Zr4Ti4SiGe3 (I4mm)

Zr4Ti4SiGe3 was derived from ZrTiSi (P4/nmm) by replacing 75% of the Si by Ge in an ordered pattern.

We optimised the atoms and lattice with plane-wave r2SCAN in our DFT code, keeping the symmetry. For comparison we relaxed it with the hybrid HISS (our DFT code), PBEsol (our DFT code) and the machine-learned potential PET-OMAD-S.

Computing times, on virtual CPUs of a shared AMD EPYC server
Method | k-points | One run
r2SCAN (our DFT code) | 6×6×6 | 77 s on 1 CPU
PBEsol (our DFT code) | 6×6×6 | 43 s on 1 CPU
MS1 (VASP) | 6×6×6 | not given
r2SCAN+D3(BJ) (our DFT code) | 6×6×6 | 70 s on 1 CPU
HISS (our DFT code) | 6×6×6 | 78 s on 8 CPUs
PET-OMAD-S | n/a | under 1 s on 1 CPU
One run is the wall time to compute the 12-atom cell from scratch, at fixed geometry with those k-points, plus any analysis of its bands, orbitals and charges, which differs between methods.

HISS tends to make a metal's bands too wide and its moments too large, so a GGA is often nearer to measurement. HISS is a doubly range-separated hybrid on PBE, with exact exchange only at middle range. The density of states is a broadened average over interpolated bands, and can be 20% or more from the value at the Fermi level itself. The k-mesh alone can make changes of about 3% in the density of states, so its trend here is hardly resolved.

The crystal is tetragonal (I4mm). Its primitive cell in extended XYZ format, in Å:
12
Lattice="-3.8239 3.8239 0 -3.8239 -3.8239 0 3.8239 0 7.388" pbc="T T T"
Ge 1.912 0 5.473
Ge -1.912 0 5.473
Ge -3.824 -1.912 1.917
Si -3.824 1.912 1.906
Ti -3.824 3.814 0.014
Ti -3.824 0.01 0.014
Ti -5.726 1.912 0.014
Ti -1.922 1.912 0.014
Zr -5.736 0 2.618
Zr -1.912 0 2.618
Zr 0 1.912 4.76
Zr 0 -1.912 4.73

Property | r2SCAN | HISS | PBEsol | PET-OMAD-S
Formation energy (eV/atom) | −0.822 | n/a | −0.821 | −0.827
Volume per atom (Å³) | 18.00 | 17.78 | 17.52 | 17.55
Bulk modulus (GPa) | n/a | n/a | 139 | 119
Density of states within 0.4 eV of E_F (states/eV per atom) | 0.77 | 0.57 | 0.82 | n/a
Shear modulus (GPa) | n/a | n/a | 62 | 53
Debye temperature from elasticity (K) | n/a | n/a | 401 | 371

It has no band gap in r2SCAN, and the states at the Fermi level are mainly Ti d and Zr d. It has none in HISS either.

At 0 K, r2SCAN finds no imaginary vibration at the zone centre.